Relaxed structures: Be2ZnTe3

Films of Be2ZnTe3 with (010) faces were cut to different thicknesses. Each has the bulk's composition, and bare surfaces. Indices refer to the conventional cell of the ordered crystal (Cc). On the cubic axes of the simpler crystal in which Be and Zn aren't told apart, (010) is of the type {110}. The in-plane lattice was held at the bulk's, and all atoms relaxed.

Be2ZnTe3 (Cc), relaxed in HSE06:
{"group": "Cc", "cell": {"a": 7.095, "b": 12.319, "c": 7.083, "beta": 109.17}, "sites": [["Be", "4a", 0.4983, 0.2458, 0.9983], ["Be", "4a", 0.4996, 0.0832, 0.4989], ["Te", "4a", 0.3615, 0.4057, 0.1084], ["Te", "4a", 0.3659, 0.2389, 0.6299], ["Te", "4a", 0.3934, 0.0817, 0.1317], ["Zn", "4a", 0.4998, 0.4141, 0.5001]]}

Be2ZnTe3 (Cc), relaxed in PBEsol:
{"group": "Cc", "cell": {"a": 7.042, "b": 12.223, "c": 7.035, "beta": 109.23}, "sites": [["Be", "4a", 0.4986, 0.246, 0.9982], ["Be", "4a", 0.4992, 0.0831, 0.4988], ["Te", "4a", 0.3623, 0.4064, 0.1092], ["Te", "4a", 0.3665, 0.2396, 0.6296], ["Te", "4a", 0.3922, 0.0819, 0.1314], ["Zn", "4a", 0.4997, 0.4142, 0.5]]}

Be2ZnTe3 (Cc), relaxed in r2SCAN+rVV10:
{"group": "Cc", "cell": {"a": 7.076, "b": 12.282, "c": 7.068, "beta": 109.22}, "sites": [["Be", "4a", 0.4984, 0.2462, 0.9983], ["Be", "4a", 0.4994, 0.0832, 0.4988], ["Te", "4a", 0.3628, 0.4068, 0.1098], ["Te", "4a", 0.3668, 0.24, 0.6293], ["Te", "4a", 0.3914, 0.0819, 0.131], ["Zn", "4a", 0.4997, 0.4143, 0.5]]}

The (010) surface of Be2ZnTe3 (Cc), 6.1 Å film, relaxed in HSE06:
12
Lattice="7.0829 0.0025 0 -2.3324 6.7005 0 0 0 17.1103" pbc="T T F"
Te 2.464 0.948 6.415
Te 4.682 4.077 6.414
Be 2.55 3.238 6.963
Zn -2.14 6.574 6.977
Te 0.991 4.349 8.376
Be 3.379 0.128 8.555
Be 5.755 3.48 8.555
Te 5.699 1 8.734
Zn 2.568 3.225 10.134
Be -2.157 6.587 10.147
Te 2.306 0.726 10.696
Te 4.839 4.3 10.695

The (010) surface of Be2ZnTe3 (Cc), 6.1 Å film, relaxed in PBEsol:
12
Lattice="7.0347 0 0 -2.3189 6.6495 0 0 0 17.1103" pbc="T T F"
Te 2.445 0.931 6.413
Te 4.655 4.048 6.413
Be 2.535 3.21 6.989
Zn -2.114 6.515 7.027
Te 0.973 4.322 8.38
Be 3.345 0.134 8.555
Be 5.703 3.459 8.555
Te 5.65 0.997 8.73
Zn 2.563 3.19 10.083
Be -2.142 6.535 10.122
Te 2.298 0.723 10.697
Te 4.803 4.256 10.697

The (010) surface of Be2ZnTe3 (Cc), 6.1 Å film, relaxed in r2SCAN:
12
Lattice="7.0987 -0.0002 0 -2.3401 6.71 0 0 0 17.1103" pbc="T T F"
Te 2.455 0.942 6.405
Te 4.692 4.095 6.404
Be 2.558 3.239 6.958
Zn -2.143 6.58 6.987
Te 0.998 4.349 8.386
Be 3.385 0.129 8.555
Be 5.764 3.483 8.555
Te 5.718 0.994 8.725
Zn 2.577 3.225 10.123
Be -2.161 6.594 10.152
Te 2.312 0.74 10.706
Te 4.834 4.297 10.705

The (010) surface of Be2ZnTe3 (Cc), 6.1 Å film, relaxed in r2SCAN+rVV10:
12
Lattice="7.0679 -0.0001 0 -2.3299 6.6816 0 0 0 17.1103" pbc="T T F"
Te 2.448 0.934 6.403
Te 4.677 4.076 6.402
Be 2.545 3.227 6.954
Zn -2.136 6.554 6.991
Te 0.992 4.332 8.385
Be 3.367 0.13 8.555
Be 5.736 3.471 8.555
Te 5.691 0.991 8.725
Zn 2.563 3.213 10.119
Be -2.154 6.568 10.157
Te 2.308 0.735 10.708
Te 4.817 4.274 10.708

The (010) surface of Be2ZnTe3 (Cc), 12.2 Å film, relaxed in HSE06:
24
Lattice="7.0829 0.0025 0 -2.3324 6.7005 0 0 0 23.2218" pbc="T T F"
Te 4.729 4.047 6.341
Te 2.52 0.905 6.406
Be 2.639 3.182 7.009
Zn -2.073 6.52 6.991
Be 5.839 3.415 8.423
Te 1.067 4.291 8.397
Be 3.473 0.07 8.492
Te 5.771 0.963 8.704
Te 4.761 4.328 10.437
Be 7.02 0.057 10.624
Te 2.3 0.756 10.561
Zn 2.306 3.398 10.575
Be 3.478 0.056 12.597
Zn 5.847 3.4 12.647
Te 5.841 0.758 12.661
Te 1.22 4.326 12.784
Te 2.23 0.962 14.518
Be 7.015 0.071 14.73
Be 2.297 3.414 14.799
Te 4.608 4.292 14.825
Be -0.902 3.181 16.212
Zn 1.468 6.521 16.231
Te 6.061 0.906 16.816
Te 1.187 4.046 16.881

The (010) surface of Be2ZnTe3 (Cc), 12.2 Å film, relaxed in PBEsol:
24
Lattice="7.0347 0 0 -2.3189 6.6495 0 0 0 23.2218" pbc="T T F"
Te 2.503 0.888 6.426
Te 4.704 4.016 6.366
Be 2.628 3.151 7.061
Zn -2.045 6.459 7.054
Be 5.794 3.39 8.449
Te 1.055 4.259 8.433
Be 3.444 0.071 8.513
Te 5.728 0.954 8.722
Te 4.72 4.289 10.454
Be 6.969 0.06 10.634
Te 2.28 0.761 10.566
Zn 2.286 3.374 10.584
Be 3.451 0.06 12.588
Zn 5.804 3.374 12.638
Te 5.797 0.761 12.656
Te 1.202 4.29 12.768
Te 2.211 0.954 14.5
Be 6.962 0.071 14.708
Be 2.277 3.39 14.772
Te 4.572 4.259 14.789
Be -0.89 3.151 16.16
Zn 1.472 6.459 16.167
Te 6.021 0.888 16.796
Te 1.186 4.016 16.856

The (010) surface of Be2ZnTe3 (Cc), 12.2 Å film, relaxed in r2SCAN:
24
Lattice="7.0987 -0.0002 0 -2.3401 6.71 0 0 0 23.2218" pbc="T T F"
Te 4.739 4.065 6.333
Te 2.511 0.899 6.387
Be 2.645 3.182 6.999
Zn -2.074 6.526 6.997
Be 5.851 3.419 8.422
Te 1.075 4.29 8.404
Be 3.479 0.069 8.481
Te 5.788 0.957 8.688
Te 4.764 4.323 10.451
Be 7.034 0.055 10.625
Te 2.304 0.77 10.558
Zn 2.312 3.403 10.575
Be 3.485 0.055 12.597
Zn 5.861 3.403 12.647
Te 5.854 0.77 12.664
Te 1.214 4.323 12.771
Te 2.239 0.957 14.534
Be 7.028 0.069 14.741
Be 2.302 3.419 14.8
Te 4.625 4.29 14.818
Be -0.904 3.182 16.222
Zn 1.475 6.526 16.225
Te 6.06 0.899 16.834
Te 1.19 4.065 16.889

The (010) surface of Be2ZnTe3 (Cc), 12.2 Å film, relaxed in r2SCAN+rVV10:
24
Lattice="7.0679 -0.0001 0 -2.3299 6.6816 0 0 0 23.2218" pbc="T T F"
Te 4.725 4.046 6.34
Te 2.504 0.89 6.394
Be 2.634 3.169 7.008
Zn -2.066 6.499 7.013
Be 5.825 3.406 8.431
Te 1.071 4.272 8.417
Be 3.462 0.068 8.49
Te 5.761 0.954 8.701
Te 4.742 4.306 10.453
Be 7.003 0.057 10.631
Te 2.293 0.768 10.56
Zn 2.3 3.389 10.581
Be 3.469 0.057 12.591
Zn 5.834 3.389 12.641
Te 5.827 0.768 12.662
Te 1.208 4.306 12.769
Te 2.227 0.954 14.521
Be 6.996 0.068 14.732
Be 2.291 3.406 14.791
Te 4.605 4.272 14.805
Be -0.899 3.169 16.214
Zn 1.467 6.499 16.209
Te 6.038 0.89 16.827
Te 1.191 4.046 16.882

The (010) surface of Be2ZnTe3 (Cc), 18.3 Å film, relaxed in HSE06:
36
Lattice="7.0829 0.0025 0 -2.3324 6.7005 0 0 0 29.3332" pbc="T T F"
Te 4.751 4.03 6.316
Te 2.543 0.889 6.388
Be 2.661 3.168 6.985
Zn -2.051 6.503 6.96
Be 5.86 3.401 8.401
Te 1.088 4.276 8.372
Be 3.495 0.055 8.476
Te 5.793 0.948 8.671
Te 4.786 4.311 10.418
Te 2.323 0.74 10.55
Zn 2.332 3.38 10.544
Be 7.043 0.04 10.584
Be 3.503 0.036 12.596
Te 5.856 0.749 12.607
Zn 5.866 3.389 12.646
Te 1.238 4.312 12.748
Te 2.265 0.93 14.521
Be 7.048 0.044 14.621
Be 2.34 3.393 14.713
Te 4.64 4.282 14.812
Te 5.945 0.963 16.585
Zn 3.491 0.037 16.688
Be 5.878 3.387 16.737
Te 1.149 4.098 16.726
Be 2.336 3.389 18.749
Zn 7.04 0.031 18.79
Te 4.698 4.091 18.784
Te 2.411 0.959 18.915
Te 1.086 4.297 20.662
Be 3.485 0.049 20.932
Be 5.871 3.406 20.857
Te 5.796 0.927 20.962
Be -2.047 6.517 22.348
Zn 2.656 3.154 22.373
Te 4.919 4.241 22.945
Te 2.376 0.679 23.017

The (010) surface of Be2ZnTe3 (Cc), 18.3 Å film, relaxed in PBEsol:
36
Lattice="7.0347 0 0 -2.3189 6.6495 0 0 0 29.3332" pbc="T T F"
Te 2.528 0.871 6.434
Te 4.727 3.998 6.365
Zn -2.023 6.442 7.049
Be 2.65 3.136 7.061
Te 1.076 4.244 8.432
Be 3.467 0.055 8.524
Be 5.815 3.375 8.451
Te 5.752 0.938 8.714
Te 4.745 4.272 10.459
Be 6.993 0.043 10.619
Te 2.304 0.743 10.581
Zn 2.314 3.355 10.574
Be 3.477 0.039 12.612
Te 5.813 0.751 12.627
Zn 5.823 3.362 12.659
Te 1.222 4.274 12.753
Te 2.25 0.919 14.531
Be 7 0.04 14.626
Be 2.323 3.365 14.707
Te 4.608 4.244 14.802
Te 5.898 0.949 16.58
Zn 3.466 0.038 16.675
Be 5.835 3.363 16.722
Te 1.137 4.076 16.706
Be 2.317 3.367 18.714
Zn 6.99 0.03 18.759
Te 4.662 4.068 18.752
Te 2.388 0.947 18.874
Te 1.075 4.263 20.619
Be 5.825 3.379 20.81
Be 3.457 0.05 20.882
Te 5.753 0.919 20.901
Zn 2.653 3.117 22.285
Be -2.027 6.461 22.272
Te 4.886 4.196 22.9
Te 2.369 0.674 22.968

The (010) surface of Be2ZnTe3 (Cc), 18.3 Å film, relaxed in r2SCAN:
36
Lattice="7.0987 -0.0002 0 -2.3401 6.71 0 0 0 29.3332" pbc="T T F"
Te 4.761 4.048 6.305
Te 2.535 0.883 6.367
Be 2.667 3.168 6.972
Zn -2.053 6.51 6.963
Be 5.872 3.404 8.397
Te 1.096 4.275 8.375
Be 3.501 0.053 8.462
Te 5.81 0.941 8.652
Te 4.788 4.306 10.428
Te 2.328 0.753 10.544
Zn 2.338 3.385 10.539
Be 7.058 0.039 10.582
Be 3.51 0.035 12.594
Te 5.869 0.761 12.608
Zn 5.88 3.392 12.641
Te 1.232 4.308 12.731
Te 2.275 0.924 14.535
Be 7.063 0.041 14.627
Be 2.344 3.396 14.706
Te 4.654 4.279 14.798
Te 5.951 0.953 16.603
Zn 3.5 0.037 16.693
Be 5.89 3.39 16.739
Te 1.15 4.116 16.725
Zn 7.057 0.03 18.794
Be 2.339 3.394 18.751
Te 4.707 4.108 18.789
Te 2.409 0.951 18.906
Te 1.091 4.297 20.681
Be 3.493 0.049 20.936
Be 5.881 3.408 20.871
Te 5.816 0.92 20.958
Zn 2.667 3.155 22.37
Be -2.052 6.523 22.361
Te 2.382 0.693 23.028
Te 4.914 4.238 22.966

The (010) surface of Be2ZnTe3 (Cc), 18.3 Å film, relaxed in r2SCAN+rVV10:
36
Lattice="7.0679 -0.0001 0 -2.3299 6.6816 0 0 0 29.3332" pbc="T T F"
Te 4.747 4.029 6.323
Te 2.528 0.874 6.386
Be 2.657 3.154 6.992
Zn -2.045 6.483 6.992
Be 5.846 3.391 8.417
Te 1.093 4.256 8.4
Be 3.485 0.053 8.484
Te 5.784 0.939 8.677
Te 4.767 4.289 10.443
Be 7.027 0.04 10.599
Te 2.317 0.75 10.559
Zn 2.326 3.37 10.557
Be 3.494 0.036 12.601
Te 5.843 0.759 12.617
Zn 5.852 3.378 12.648
Te 1.226 4.29 12.738
Te 2.265 0.921 14.535
Be 7.033 0.041 14.627
Be 2.334 3.382 14.706
Te 4.634 4.262 14.798
Te 5.924 0.949 16.595
Zn 3.483 0.037 16.686
Be 5.863 3.377 16.732
Te 1.144 4.1 16.716
Be 2.328 3.381 18.734
Zn 7.025 0.03 18.777
Te 4.686 4.091 18.774
Te 2.398 0.948 18.89
Te 1.085 4.28 20.656
Be 5.854 3.393 20.849
Be 3.477 0.051 20.916
Te 5.791 0.916 20.933
Zn 2.654 3.142 22.342
Be -2.042 6.495 22.341
Te 4.897 4.215 22.947
Te 2.378 0.688 23.01
